Computed properties of NaCrSSe (R3m)

NaCrSSe was derived from AgCrSSe (R3m; itself made from NaCrS2 by substitution) by replacing Ag by Na.

Method
Structure relaxed by PBE in the program VASP. Relaxed separately: the machine-learned potential MACE-MPA-0.

Computing times, on virtual CPUs of a shared server
Method | k-points | One run
PBE (VASP) | 13×13×13 | 4.6 min on 4 CPUs
MACE-MPA-0 | n/a | under 1 s on 1 CPU
One run is the wall time to compute the 4-atom cell from scratch, at fixed geometry with those k-points, plus any analysis of its bands, orbitals and charges, which differs between methods.

The formation energy's elemental references include the S8 molecule. In PBE, the conduction edge lies off the points of symmetry and was only roughly located, which at times puts the electron mass 10% or more off. In PBE, the valence edge lies off the points of symmetry and was only roughly located, which at times puts the hole mass 10% or more off. Bulk NaCrSSe was computed with parallel spins. At its relaxed geometry under PBE, one antiparallel start ends about 35 meV per magnetic atom higher, and no other order was tried.

Structure
The crystal is trigonal (R3m). Its primitive cell in fractional coordinates:
a, b, c = 3.679, 3.679, 6.999 Å; α, β, γ = 90°, 105.24°, 120°
S 0.5335 0.2668 0.8003
Cr 0.9908 0.9954 0.9863
Se 0.4646 0.7323 0.1969
Na 0.0111 0.5055 0.5166

Na has 3 S at 2.84 and 3 Se at 3.01 Å; Cr has 3 S at 2.46 and 3 Se at 2.55 Å.

Properties
Property | Method and value
Band gap (eV) | PBE gives 0.93
Formation energy (eV/atom) | PBE gives −0.874, MACE-MPA-0 gives −0.867
Spin moment per atom (μB) | PBE gives 0.75
Volume per atom (Å³) | PBE gives 19.54, MACE-MPA-0 gives 19.68
Bulk modulus (GPa) | MACE-MPA-0 gives 54
Harmonic-mean electron mass (m_e) | PBE gives 0.460
Harmonic-mean hole mass (m_e) | PBE gives 2.60

In PBE the valence edge is mainly Cr d; the conduction edge is mainly Cr d.

Stability
At 0 K, MACE-MPA-0 finds no imaginary vibration in a supercell of 16 atoms.